Cubic La3PbB from first principles

This crystal was derived from Tm3PbC (Pm-3m) by replacing C by B, then replacing Tm by La.

How was it computed?
We optimised the atoms and lattice with plane-wave PBEsol in VASP, keeping the symmetry. For comparison we relaxed it with the machine-learned potential PET-OMat-S and r2SCAN (VASP).

Computing times, on virtual CPUs of a shared Intel Xeon server
Method | k-points | One run
PBEsol (VASP) | 7×7×7 | 41 s on 2 CPUs
r2SCAN (VASP) | 7×7×7 | 54 s on 8 CPUs
HSE06 (VASP) | 4×4×4 | 3.7 min on 12 CPUs
PET-OMat-S | n/a | under 1 s on 1 CPU
One run is the wall time to compute the 5-atom cell from scratch, at fixed geometry with those k-points, plus any analysis of its bands, orbitals and charges, which differs between methods.

The density of states is a broadened average over interpolated bands, and can be 20% or more from the value at the Fermi level itself.

Where are the atoms?
The crystal is cubic (Pm-3m). Its primitive cell in extended XYZ format, in Å:
5
Lattice="5.2554 0 0 0 5.2554 0 0 0 5.2554" pbc="T T T"
B 2.628 2.628 2.628
La 0 2.628 2.628
La 2.628 0 2.628
La 2.628 2.628 0
Pb 0 0 0

What does the calculation predict?
Property | Method and value
Formation energy (eV/atom) | PBEsol gives −0.289, PET-OMat-S gives −0.306, r2SCAN gives −0.444
Volume per atom (Å³) | PBEsol gives 29.03, PET-OMat-S gives 30.65, r2SCAN gives 30.54
Bulk modulus (GPa) | PET-OMat-S gives 46
Density of states at E_F (states/eV per atom) | PBEsol gives 0.58, r2SCAN gives 0.51
Highest phonon at Γ (cm⁻¹) | PET-OMat-S gives 222, r2SCAN gives 131

It has no band gap in PBEsol.

What is known of its stability?
At 0 K, r2SCAN finds it unstable, with imaginary vibration at the zone centre (down to 44i cm⁻¹).